Cd3Ir2Ag (P4/mmm)

This crystal was built from Mg3Ir2Ag (P4/mmm) by replacing Mg by Cd.

The geometry is from r2SCAN (our DFT code, 500 eV cutoff) under symmetry constraints. Single-point runs followed with PBEsol+SOC (VASP). Values from the hybrid HSE06 (our DFT code) and PBEsol (our DFT code) follow a separate relaxation.

Computing times, on virtual CPUs of a shared AMD EPYC server
Method | k-points | One run
r2SCAN (our DFT code) | 11×11×4 | 41 s on 1 CPU
r2SCAN (VASP) | 11×11×4 | not given
PBEsol (our DFT code) | 11×11×4 | 35 s on 1 CPU
PBEsol+SOC (VASP) | 11×11×4 | not given
LAK (VASP) | 11×11×4 | not given
MS-PBEl (VASP) | 11×11×4 | not given
HSE06 (our DFT code) | 9×9×3 | 35 s on 4 CPUs
RPA@r2SCAN (VASP) | n/a | not given
One run is the wall time to compute the 6-atom cell from scratch, at fixed geometry with those k-points, plus any analysis of its bands, orbitals and charges, which differs between methods. The RPA's time for a cell covers about twenty starts of its program, on the primitive cell and several k-meshes, which count as one run.

HSE06 tends to make a metal's bands too wide and its moments too large, so a GGA is often nearer to measurement. The density of states is a broadened average over interpolated bands, and can be 20% or more from the value at the Fermi level itself.

Property | Method and value
Formation energy (eV/atom) | r2SCAN gives 0.153, HSE06 gives 0.127, PBEsol gives 0.192
Volume per atom (Å³) | r2SCAN gives 17.13, HSE06 gives 17.22, PBEsol gives 16.72
Bulk modulus (GPa) | HSE06 gives 129, PBEsol gives 149
Density of states at E_F (states/eV per atom) | r2SCAN gives 0.33, HSE06 gives 0.22, PBEsol gives 0.37, PBEsol+SOC gives 0.44
Shear modulus (GPa) | HSE06 gives 46, PBEsol gives 42
Highest phonon at Γ (cm⁻¹) | r2SCAN gives 180, HSE06 gives 182, PBEsol gives 185

It has no band gap in r2SCAN. It has none in HSE06 either. LAK in the program VASP disagrees on the volume per atom, giving 18.58 Å³. The machine-learned potential SevenNet-l3i5 has no result, as it relaxes the parent to another structure.

At 0 K, r2SCAN finds no imaginary vibration at the zone centre. In r2SCAN it is unstable against its elements. The RPA's numerical error is about 5 meV per atom in a crystal with a clear gap and 15 in one without, or at times three times that, so it doesn't resolve smaller differences. In RPA@r2SCAN (VASP), at the r2SCAN geometry, this crystal's formation energy from the elements is 0.115 eV/atom.

The crystal is tetragonal, P4/mmm (No. 123), with a = 3.278 Å, c = 9.566 Å. Its sites are Cd 1a (0, 0, 0), 2g (0, 0, 0.322); Ag 1d (1/2, 1/2, 1/2); Ir 2h (1/2, 1/2, 0.164).